Relaxed structures: TiPdGe

The amount of Sb in TiPdGe was varied, by putting it in place of one Pd atom in cells of 27 and 18 atoms. In each cell the atoms and the lattice relaxed.

Sb substituting for Pd in TiPdGe (P-62m), 11.1% Sb, relaxed in r2SCAN:
27
Lattice="-3.3534 5.6467 -3.7925 6.6952 0 -3.7818 -3.3534 -5.6467 -3.7925" pbc="T T T"
Pd 0.869 -1.435 -9.464
Sb -1.668 0 -9.532
Pd 0.869 1.435 -9.464
Ti 1.967 -3.328 -7.562
Ti -1.4 -2.178 -7.604
Ti -3.873 0 -7.64
Ti -1.4 2.178 -7.604
Ti 1.967 3.328 -7.562
Ti 2.874 0 -7.529
Ge 0.266 0 -7.41
Ge -0.198 -3.674 -5.728
Ge -3.384 -1.84 -5.679
Pd -1.723 0 -5.747
Ge -3.384 1.84 -5.679
Ge -0.198 3.674 -5.728
Ge 3.359 -1.9 -5.644
Pd 4.964 0 -5.564
Ge 3.359 1.9 -5.644
Pd 0.923 -1.508 -5.55
Pd 0.923 1.508 -5.55
Ti -1.455 -2.369 -3.771
Ge -0.159 0 -3.808
Ti 2.714 0 -3.766
Ti -1.455 2.369 -3.771
Pd 0.767 -1.514 -2.04
Pd 0.767 1.514 -2.04
Ge 0.25 0 -0.156

Sb substituting for Pd in TiPdGe (P-62m), 11.1% Sb, relaxed in PBEsol:
27
Lattice="-3.333 5.6181 -3.7599 6.6521 0 -3.7472 -3.333 -5.6181 -3.7599" pbc="T T T"
Pd 0.865 -1.421 -9.378
Sb -1.669 0 -9.447
Pd 0.865 1.421 -9.378
Ti -3.849 0 -7.571
Ti 1.953 -3.303 -7.492
Ti -1.392 -2.182 -7.54
Ti 2.86 0 -7.461
Ti -1.392 2.182 -7.54
Ti 1.953 3.303 -7.492
Ge 0.254 0 -7.354
Ge -0.191 -3.653 -5.675
Pd -1.709 0 -5.709
Ge -0.191 3.653 -5.675
Ge 3.337 -1.891 -5.591
Ge -3.36 -1.833 -5.633
Ge -3.36 1.833 -5.633
Ge 3.337 1.891 -5.591
Pd 0.91 -1.488 -5.504
Pd 4.934 0 -5.508
Pd 0.91 1.488 -5.504
Ge -0.168 0 -3.772
Ti -1.451 -2.357 -3.737
Ti 2.693 0 -3.736
Ti -1.451 2.357 -3.737
Pd 0.765 -1.498 -2.022
Pd 0.765 1.498 -2.022
Ge 0.244 0 -0.148

Sb substituting for Pd in TiPdGe (P-62m), 11.1% Sb, relaxed in r2SCAN+SOC:
27
Lattice="-3.3527 5.6475 -3.793 6.6941 0 -3.7826 -3.3527 -5.6475 -3.793" pbc="T T T"
Pd 0.868 -1.435 -9.466
Sb -1.667 0 -9.532
Pd 0.868 1.435 -9.466
Ti 1.966 -3.329 -7.563
Ti -1.399 -2.179 -7.605
Ti -3.872 0 -7.641
Ti -1.399 2.179 -7.605
Ti 1.966 3.329 -7.563
Ti 2.875 0 -7.532
Ge 0.268 0 -7.412
Ge -0.198 -3.675 -5.728
Ge -3.383 -1.839 -5.68
Pd -1.719 0 -5.749
Ge -3.383 1.839 -5.68
Ge -0.198 3.675 -5.728
Ge 3.358 -1.9 -5.645
Pd 0.922 -1.508 -5.55
Pd 4.961 0 -5.566
Pd 0.922 1.508 -5.55
Ge 3.358 1.9 -5.645
Ti -1.455 -2.369 -3.771
Ge -0.159 0 -3.807
Ti 2.714 0 -3.766
Ti -1.455 2.369 -3.771
Pd 0.766 -1.514 -2.04
Pd 0.766 1.514 -2.04
Ge 0.248 0 -0.157

Sb substituting for Pd in TiPdGe (P-62m), 11.1% Sb, relaxed in HSE06:
27
Lattice="-3.3479 5.6405 -3.7707 6.6812 0 -3.7575 -3.3479 -5.6405 -3.7707" pbc="T T T"
Sb -1.67 0 -9.486
Pd 0.852 -1.434 -9.411
Pd 0.852 1.434 -9.411
Ti -1.4 -2.166 -7.554
Ti -3.863 0 -7.604
Ti -1.4 2.166 -7.554
Ti 1.969 -3.311 -7.519
Ti 2.851 0 -7.48
Ti 1.969 3.311 -7.519
Ge 0.25 0 -7.358
Ge -0.192 -3.667 -5.701
Pd -1.735 0 -5.7
Ge -0.192 3.667 -5.701
Ge 3.359 -1.895 -5.612
Ge -3.391 -1.834 -5.644
Ge -3.391 1.834 -5.644
Ge 3.359 1.895 -5.612
Pd 0.93 -1.507 -5.512
Pd 4.956 0 -5.51
Pd 0.93 1.507 -5.512
Ti -1.448 -2.37 -3.758
Ge -0.163 0 -3.782
Ti -1.448 2.37 -3.758
Ti 2.705 0 -3.734
Pd 0.77 -1.519 -2.029
Pd 0.77 1.519 -2.029
Ge 0.258 0 -0.16

Sb substituting for Pd in TiPdGe (P-62m), 16.7% Sb, relaxed in r2SCAN:
{"group": "Amm2", "cell": {"a": 7.578, "b": 11.267, "c": 6.814}, "sites": [["Ge", "4c", 0.2342, 0, 0.0272], ["Ge", "4d", 0, 0.1659, 0.5002], ["Ge", "4e", 0.5, 0.1725, 0.4669], ["Pd", "2a", 0, 0, 0.7451], ["Pd", "4d", 0, 0.1345, 0.1425], ["Pd", "4e", 0.5, 0.1318, 0.1163], ["Sb", "2b", 0.5, 0, 0.7452], ["Ti", "4c", 0.2518, 0, 0.4174], ["Ti", "8f", 0.2441, 0.199, 0.7922]]}

Sb substituting for Pd in TiPdGe (P-62m), 16.7% Sb, relaxed in PBEsol:
{"group": "Amm2", "cell": {"a": 7.514, "b": 11.229, "c": 6.749}, "sites": [["Ge", "4c", 0.2346, 0, 0.0264], ["Ge", "4d", 0, 0.1652, 0.4998], ["Ge", "4e", 0.5, 0.1735, 0.4699], ["Pd", "2a", 0, 0, 0.7464], ["Pd", "4d", 0, 0.1344, 0.14], ["Pd", "4e", 0.5, 0.1302, 0.1181], ["Sb", "2b", 0.5, 0, 0.7453], ["Ti", "4c", 0.2525, 0, 0.4182], ["Ti", "8f", 0.2448, 0.2002, 0.7909]]}

Sb substituting for Pd in TiPdGe (P-62m), 16.7% Sb, relaxed in r2SCAN+SOC:
{"group": "Amm2", "cell": {"a": 7.58, "b": 11.266, "c": 6.812}, "sites": [["Ge", "4c", 0.2342, 0, 0.0273], ["Ge", "4d", 0, 0.1658, 0.5002], ["Ge", "4e", 0.5, 0.1727, 0.4669], ["Pd", "2a", 0, 0, 0.7453], ["Pd", "4d", 0, 0.1345, 0.1424], ["Pd", "4e", 0.5, 0.1316, 0.1163], ["Sb", "2b", 0.5, 0, 0.745], ["Ti", "4c", 0.2518, 0, 0.4176], ["Ti", "8f", 0.2441, 0.199, 0.7921]]}

Sb substituting for Pd in TiPdGe (P-62m), 16.7% Sb, relaxed in HSE06:
{"group": "Amm2", "cell": {"a": 7.519, "b": 11.233, "c": 6.822}, "sites": [["Ge", "4c", 0.2341, 0, 0.0251], ["Ge", "4d", 0, 0.1668, 0.5001], ["Ge", "4e", 0.5, 0.1719, 0.4672], ["Pd", "2a", 0, 0, 0.7431], ["Pd", "4d", 0, 0.1338, 0.1444], ["Pd", "4e", 0.5, 0.1323, 0.117], ["Sb", "2b", 0.5, 0, 0.7433], ["Ti", "4c", 0.2518, 0, 0.416], ["Ti", "8f", 0.2439, 0.1988, 0.7935]]}
